Relaxed structures: MgPb2S2Se

In MgPb2S2Se, one Mg atom in 5 was replaced by Al or Sb. All runs used one cell of 30 atoms, in which the atoms and the lattice relaxed.

MgPb2S2Se (C2/m), relaxed in PBE (VASP):
{"group": "C2/m", "cell": {"a": 7.152, "b": 12.515, "c": 4.069, "beta": 124.57}, "sites": [["Mg", "2a", 0, 0, 0], ["Pb", "4g", 0, 0.3263, 0], ["S", "4h", 0, 0.1407, 0.5], ["Se", "2d", 0, 0.5, 0.5]]}

MgPb2S2Se (C2/m), relaxed in r2SCAN (VASP):
{"group": "C2/m", "cell": {"a": 7.095, "b": 12.433, "c": 4.034, "beta": 124.55}, "sites": [["Mg", "2a", 0, 0, 0], ["Pb", "4g", 0, 0.3262, 0], ["S", "4h", 0, 0.1412, 0.5], ["Se", "2d", 0, 0.5, 0.5]]}

Al substituting for Mg in MgPb2S2Se (C2/m), 1 in 5, relaxed in PBE (VASP):
{"group": "C2/m", "cell": {"a": 13.265, "b": 12.776, "c": 9.898, "beta": 117.6}, "sites": [["Al", "2a", 0, 0, 0], ["Mg", "4i", 0.0958, 0.5, 0.3925], ["Mg", "4i", 0.1981, 0, 0.8004], ["Pb", "4g", 0, 0.3259, 0], ["Pb", "8j", 0.1006, 0.1741, 0.4009], ["Pb", "8j", 0.2014, 0.328, 0.7996], ["S", "4h", 0, 0.3632, 0.5], ["S", "8j", 0.091, 0.1298, 0.9083], ["S", "8j", 0.2015, 0.362, 0.3005], ["Se", "2c", 0, 0, 0.5], ["Se", "4i", 0.1029, 0.5, 0.9033], ["Se", "4i", 0.1959, 0, 0.2904]]}

Al substituting for Mg in MgPb2S2Se (C2/m), 1 in 5, relaxed in r2SCAN (VASP):
{"group": "C2/m", "cell": {"a": 13.136, "b": 12.709, "c": 9.805, "beta": 117.48}, "sites": [["Al", "2a", 0, 0, 0], ["Mg", "4i", 0.0961, 0.5, 0.393], ["Mg", "4i", 0.1982, 0, 0.8005], ["Pb", "4g", 0, 0.3258, 0], ["Pb", "8j", 0.1006, 0.1741, 0.4009], ["Pb", "8j", 0.2012, 0.3278, 0.7998], ["S", "4h", 0, 0.3625, 0.5], ["S", "8j", 0.0909, 0.1298, 0.9084], ["S", "8j", 0.2016, 0.3615, 0.3004], ["Se", "2c", 0, 0, 0.5], ["Se", "4i", 0.1023, 0.5, 0.9028], ["Se", "4i", 0.1974, 0, 0.2919]]}

Al substituting for Mg in MgPb2S2Se (C2/m), 1 in 5, relaxed in LDA (CP2K):
{"group": "C2/m", "cell": {"a": 13.003, "b": 12.357, "c": 9.706, "beta": 118.1}, "sites": [["Al", "2a", 0, 0, 0], ["Mg", "4i", 0.0991, 0.5, 0.3977], ["Mg", "4i", 0.1978, 0, 0.8008], ["Pb", "4g", 0, 0.3268, 0], ["Pb", "8j", 0.1005, 0.1743, 0.4002], ["Pb", "8j", 0.2008, 0.3262, 0.8007], ["S", "4h", 0, 0.3587, 0.5], ["S", "8j", 0.0903, 0.1328, 0.9085], ["S", "8j", 0.2014, 0.3582, 0.3009], ["Se", "2c", 0, 0, 0.5], ["Se", "4i", 0.1032, 0.5, 0.903], ["Se", "4i", 0.1973, 0, 0.29]]}

Sb substituting for Mg in MgPb2S2Se (C2/m), 1 in 5, relaxed in PBE (VASP):
{"group": "C2/m", "cell": {"a": 13.47, "b": 12.748, "c": 10.017, "beta": 117.82}, "sites": [["Mg", "4i", 0.0921, 0.5, 0.3896], ["Mg", "4i", 0.2007, 0, 0.7951], ["Pb", "4g", 0, 0.3305, 0], ["Pb", "8j", 0.1024, 0.1741, 0.4044], ["Pb", "8j", 0.1982, 0.3244, 0.7968], ["S", "4h", 0, 0.3618, 0.5], ["S", "8j", 0.103, 0.1433, 0.895], ["S", "8j", 0.1982, 0.3618, 0.3009], ["Sb", "2a", 0, 0, 0], ["Se", "2c", 0, 0, 0.5], ["Se", "4i", 0.1031, 0.5, 0.9026], ["Se", "4i", 0.2, 0, 0.2993]]}

Sb substituting for Mg in MgPb2S2Se (C2/m), 1 in 5, relaxed in r2SCAN (VASP):
{"group": "C2/m", "cell": {"a": 13.3, "b": 12.754, "c": 9.882, "beta": 117.6}, "sites": [["Mg", "4i", 0.0926, 0.5, 0.3903], ["Mg", "4i", 0.201, 0, 0.7952], ["Pb", "4g", 0, 0.3303, 0], ["Pb", "8j", 0.1025, 0.1741, 0.4042], ["Pb", "8j", 0.1984, 0.3247, 0.7979], ["S", "4h", 0, 0.3616, 0.5], ["S", "8j", 0.1029, 0.143, 0.8957], ["S", "8j", 0.1985, 0.3619, 0.3014], ["Sb", "2a", 0, 0, 0], ["Se", "2c", 0, 0, 0.5], ["Se", "4i", 0.1029, 0.5, 0.9027], ["Se", "4i", 0.2009, 0, 0.3]]}

Sb substituting for Mg in MgPb2S2Se (C2/m), 1 in 5, relaxed in LDA (CP2K):
{"group": "C2/m", "cell": {"a": 13.143, "b": 12.4, "c": 9.783, "beta": 118.17}, "sites": [["Mg", "4i", 0.0927, 0.5, 0.3903], ["Mg", "4i", 0.1998, 0, 0.7943], ["Pb", "4g", 0, 0.3294, 0], ["Pb", "8j", 0.102, 0.1751, 0.405], ["Pb", "8j", 0.1985, 0.3246, 0.7974], ["S", "4h", 0, 0.3586, 0.5], ["S", "8j", 0.1019, 0.1465, 0.8957], ["S", "8j", 0.1986, 0.3581, 0.3006], ["Sb", "2a", 0, 0, 0], ["Se", "2c", 0, 0, 0.5], ["Se", "4i", 0.1038, 0.5, 0.9037], ["Se", "4i", 0.2024, 0, 0.3027]]}
